Relaxed structures: Mg6GaAl

In Mg6GaAl, every Ga atom was replaced by Si, In or Sn. Each began in the structure of Mg6GaAl, and the atoms and the lattice relaxed within its symmetry.

Mg6GaAl (P4/mmm), relaxed in optB88-vdW (VASP):
{"group": "P4/mmm", "cell": {"a": 4.35, "c": 8.716}, "sites": [["Al", "1d", 0.5, 0.5, 0.5], ["Ga", "1c", 0.5, 0.5, 0], ["Mg", "1a", 0, 0, 0], ["Mg", "1b", 0, 0, 0.5], ["Mg", "4i", 0, 0.5, 0.2492]]}

Mg6GaAl (P4/mmm), relaxed in mBEEF (VASP):
{"group": "P4/mmm", "cell": {"a": 4.333, "c": 8.678}, "sites": [["Al", "1d", 0.5, 0.5, 0.5], ["Ga", "1c", 0.5, 0.5, 0], ["Mg", "1a", 0, 0, 0], ["Mg", "1b", 0, 0, 0.5], ["Mg", "4i", 0, 0.5, 0.251]]}

Mg6SiAl (P4/mmm), relaxed in PBEsol (our DFT code):
{"group": "P4/mmm", "cell": {"a": 4.289, "c": 8.622}, "sites": [["Al", "1d", 0.5, 0.5, 0.5], ["Mg", "1a", 0, 0, 0], ["Mg", "1b", 0, 0, 0.5], ["Mg", "4i", 0, 0.5, 0.2442], ["Si", "1c", 0.5, 0.5, 0]]}

Mg6SiAl (P4/mmm), relaxed in optB88-vdW (VASP):
{"group": "P4/mmm", "cell": {"a": 4.309, "c": 8.637}, "sites": [["Al", "1d", 0.5, 0.5, 0.5], ["Mg", "1a", 0, 0, 0], ["Mg", "1b", 0, 0, 0.5], ["Mg", "4i", 0, 0.5, 0.2449], ["Si", "1c", 0.5, 0.5, 0]]}

Mg6SiAl (P4/mmm), relaxed in r2SCAN+SOC (our DFT code):
{"group": "P4/mmm", "cell": {"a": 4.286, "c": 8.654}, "sites": [["Al", "1d", 0.5, 0.5, 0.5], ["Mg", "1a", 0, 0, 0], ["Mg", "1b", 0, 0, 0.5], ["Mg", "4i", 0, 0.5, 0.245], ["Si", "1c", 0.5, 0.5, 0]]}

Mg6SiAl (P4/mmm), relaxed in mBEEF (VASP):
{"group": "P4/mmm", "cell": {"a": 4.257, "c": 8.615}, "sites": [["Al", "1d", 0.5, 0.5, 0.5], ["Mg", "1a", 0, 0, 0], ["Mg", "1b", 0, 0, 0.5], ["Mg", "4i", 0, 0.5, 0.2441], ["Si", "1c", 0.5, 0.5, 0]]}

Mg6InAl (P4/mmm), relaxed in optB88-vdW (VASP):
{"group": "P4/mmm", "cell": {"a": 4.419, "c": 8.879}, "sites": [["Al", "1d", 0.5, 0.5, 0.5], ["In", "1c", 0.5, 0.5, 0], ["Mg", "1a", 0, 0, 0], ["Mg", "1b", 0, 0, 0.5], ["Mg", "4i", 0, 0.5, 0.258]]}

Mg6InAl (P4/mmm), relaxed in r2SCAN+SOC (our DFT code):
{"group": "P4/mmm", "cell": {"a": 4.409, "c": 8.828}, "sites": [["Al", "1d", 0.5, 0.5, 0.5], ["In", "1c", 0.5, 0.5, 0], ["Mg", "1a", 0, 0, 0], ["Mg", "1b", 0, 0, 0.5], ["Mg", "4i", 0, 0.5, 0.2571]]}

Mg6InAl (P4/mmm), relaxed in mBEEF (VASP):
{"group": "P4/mmm", "cell": {"a": 4.39, "c": 8.814}, "sites": [["Al", "1d", 0.5, 0.5, 0.5], ["In", "1c", 0.5, 0.5, 0], ["Mg", "1a", 0, 0, 0], ["Mg", "1b", 0, 0, 0.5], ["Mg", "4i", 0, 0.5, 0.2596]]}

Mg6SnAl (P4/mmm), relaxed in optB88-vdW (VASP):
{"group": "P4/mmm", "cell": {"a": 4.437, "c": 8.79}, "sites": [["Al", "1d", 0.5, 0.5, 0.5], ["Mg", "1a", 0, 0, 0], ["Mg", "1b", 0, 0, 0.5], ["Mg", "4i", 0, 0.5, 0.2586], ["Sn", "1c", 0.5, 0.5, 0]]}

Mg6SnAl (P4/mmm), relaxed in r2SCAN+SOC (our DFT code):
{"group": "P4/mmm", "cell": {"a": 4.414, "c": 8.791}, "sites": [["Al", "1d", 0.5, 0.5, 0.5], ["Mg", "1a", 0, 0, 0], ["Mg", "1b", 0, 0, 0.5], ["Mg", "4i", 0, 0.5, 0.258], ["Sn", "1c", 0.5, 0.5, 0]]}

Mg6SnAl (P4/mmm), relaxed in mBEEF (VASP):
{"group": "P4/mmm", "cell": {"a": 4.404, "c": 8.753}, "sites": [["Al", "1d", 0.5, 0.5, 0.5], ["Mg", "1a", 0, 0, 0], ["Mg", "1b", 0, 0, 0.5], ["Mg", "4i", 0, 0.5, 0.26], ["Sn", "1c", 0.5, 0.5, 0]]}

Mg6SnAl (P4/mmm), held on the lattice of Mg6GaAl, relaxed in optB88-vdW (VASP):
{"group": "P4/mmm", "cell": {"a": 4.349, "c": 8.72}, "sites": [["Al", "1d", 0.5, 0.5, 0.5], ["Mg", "1a", 0, 0, 0], ["Mg", "1b", 0, 0, 0.5], ["Mg", "4i", 0, 0.5, 0.2584], ["Sn", "1c", 0.5, 0.5, 0]]}

Mg6SnAl (P4/mmm), held on the lattice of Mg6GaAl, relaxed in r2SCAN+SOC (our DFT code):
{"group": "P4/mmm", "cell": {"a": 4.336, "c": 8.674}, "sites": [["Al", "1d", 0.5, 0.5, 0.5], ["Mg", "1a", 0, 0, 0], ["Mg", "1b", 0, 0, 0.5], ["Mg", "4i", 0, 0.5, 0.2578], ["Sn", "1c", 0.5, 0.5, 0]]}

Mg6SnAl (P4/mmm), held on the lattice of Mg6GaAl, relaxed in mBEEF (VASP):
{"group": "P4/mmm", "cell": {"a": 4.333, "c": 8.679}, "sites": [["Al", "1d", 0.5, 0.5, 0.5], ["Mg", "1a", 0, 0, 0], ["Mg", "1b", 0, 0, 0.5], ["Mg", "4i", 0, 0.5, 0.2596], ["Sn", "1c", 0.5, 0.5, 0]]}
